Relaxed structures: Ni2Ge

Hydrostatic pressure was applied to Ni2Ge. The atoms and the lattice relaxed at each pressure.

Ni2Ge (P63/mmc), unstable to distortion according to a learned potential, relaxed in vdW-DF (SIESTA):
{"group": "P6_3/mmc", "cell": {"a": 4.111, "c": 5.215}, "sites": [["Ge", "2c", "1/3", "2/3", 0.25], ["Ni", "2a", 0, 0, 0], ["Ni", "2d", "1/3", "2/3", 0.75]]}

Ni2Ge (P63/mmc), at 3 GPa, relaxed in PBEsol (VASP):
{"group": "P6_3/mmc", "cell": {"a": 3.958, "c": 4.983}, "sites": [["Ge", "2c", "1/3", "2/3", 0.25], ["Ni", "2a", 0, 0, 0], ["Ni", "2d", "1/3", "2/3", 0.75]]}

Ni2Ge (P63/mmc), at 3 GPa, relaxed in vdW-DF (SIESTA):
{"group": "P6_3/mmc", "cell": {"a": 4.084, "c": 5.164}, "sites": [["Ge", "2c", "1/3", "2/3", 0.25], ["Ni", "2a", 0, 0, 0], ["Ni", "2d", "1/3", "2/3", 0.75]]}

Ni2Ge (P63/mmc), at 6 GPa, relaxed in PBEsol (VASP):
{"group": "P6_3/mmc", "cell": {"a": 3.942, "c": 4.955}, "sites": [["Ge", "2c", "1/3", "2/3", 0.25], ["Ni", "2a", 0, 0, 0], ["Ni", "2d", "1/3", "2/3", 0.75]]}

Ni2Ge (P63/mmc), at 6 GPa, relaxed in vdW-DF (SIESTA):
{"group": "P6_3/mmc", "cell": {"a": 4.071, "c": 5.119}, "sites": [["Ge", "2c", "1/3", "2/3", 0.25], ["Ni", "2a", 0, 0, 0], ["Ni", "2d", "1/3", "2/3", 0.75]]}

Ni2Ge (P63/mmc), at 9 GPa, relaxed in PBEsol (VASP):
{"group": "P6_3/mmc", "cell": {"a": 3.927, "c": 4.93}, "sites": [["Ge", "2c", "1/3", "2/3", 0.25], ["Ni", "2a", 0, 0, 0], ["Ni", "2d", "1/3", "2/3", 0.75]]}

Ni2Ge (P63/mmc), at 9 GPa, relaxed in vdW-DF (SIESTA):
{"group": "P6_3/mmc", "cell": {"a": 4.057, "c": 5.089}, "sites": [["Ge", "2c", "1/3", "2/3", 0.25], ["Ni", "2a", 0, 0, 0], ["Ni", "2d", "1/3", "2/3", 0.75]]}
